Relaxed structures: PbB2GeO6

In PbB2GeO6, every Ge atom was replaced by Si or Sn. Each began in the structure of PbB2GeO6, and the atoms and the lattice relaxed within its symmetry.

PbB2SiO6 (R-3), held on the lattice of PbB2GeO6, relaxed in PBEsol (Quantum ESPRESSO):
{"group": "R-3", "cell": {"a": 4.805, "c": 16.541}, "sites": [["B", "6c", 0, 0, 0.2249], ["O", "18f", 0.0121, 0.5846, 0.8965], ["Pb", "3a", 0, 0, 0], ["Si", "3b", 0, 0, 0.5]]}
